Relaxed structures: WMoSSe3

One point defect at a time was put into WMoSSe3: Se vacancy (site 3 of 3); Mo vacancy; Se-on-W antisite. The perfect cell has 24 atoms. Its lattice was held, and the atoms relaxed.

A neutral Se vacancy (site 3 of 3) in WMoSSe3 (P3m1), 24-atom cell, relaxed in PBE+D3(BJ) (VASP):
{"group": "P3m1", "cell": {"a": 6.49, "c": 12.601}, "sites": [["Mo", "1a", 0, 0, 0.7479], ["Mo", "3d", 0.5001, 0.0002, 0.7485], ["S", "1a", 0, 0, 0.3819], ["S", "3d", 0.5036, 0.0071, 0.376], ["Se", "1b", "1/3", "2/3", 0.6144], ["Se", "1b", "1/3", "2/3", 0.8821], ["Se", "3d", 0.0015, 0.5007, 0.1212], ["Se", "3d", 0.3323, 0.1662, 0.8822], ["Se", "3d", 0.3338, 0.1669, 0.6143], ["W", "1b", "1/3", "2/3", 0.2566], ["W", "3d", 0.3193, 0.1597, 0.2564]]}

A neutral Mo vacancy in WMoSSe3 (P3m1), 24-atom cell, relaxed in PBE+D3(BJ) (VASP):
{"group": "P3m1", "cell": {"a": 6.49, "c": 12.601}, "sites": [["Mo", "3d", 0.0041, 0.5021, 0.7471], ["S", "1a", 0, 0, 0.3785], ["S", "3d", 0.5002, 0.0004, 0.3789], ["Se", "1a", 0, 0, 0.1216], ["Se", "1b", "1/3", "2/3", 0.6121], ["Se", "1b", "1/3", "2/3", 0.8818], ["Se", "3d", 0.3202, 0.1601, 0.6176], ["Se", "3d", 0.3226, 0.1613, 0.8779], ["Se", "3d", 0.5, 0, 0.1214], ["W", "1b", "1/3", "2/3", 0.2576], ["W", "3d", 0.3333, 0.1667, 0.2573]]}

A neutral Se-on-W antisite in WMoSSe3 (P3m1), 24-atom cell, relaxed in PBE+D3(BJ) (VASP):
24
Lattice="6.4903 0 0 -3.2451 5.6208 0 0 0 12.6014" pbc="T T T"
Se 1.68 2.892 1.48
Se 3.198 5.523 1.48
Se 0.011 5.609 1.526
Se -1.581 2.781 1.554
W 4.849 0.851 3.244
W 0.06 3.799 3.244
Se 1.056 1.259 3.282
W 3.288 3.717 3.255
S 0.008 5.611 4.74
S -1.588 2.786 4.759
S 1.692 2.918 4.846
S 3.182 5.499 4.846
Se 1.636 0.924 7.723
Se 4.879 0.922 7.718
Se 0.014 3.738 7.718
Se 3.258 3.735 7.724
Mo -1.606 2.796 9.407
Mo 1.634 2.798 9.409
Mo -3.234 5.61 9.409
Mo 0.014 5.607 9.411
Se 1.636 0.924 11.096
Se 4.881 0.925 11.099
Se 0.013 3.734 11.099
Se 3.259 3.734 11.094
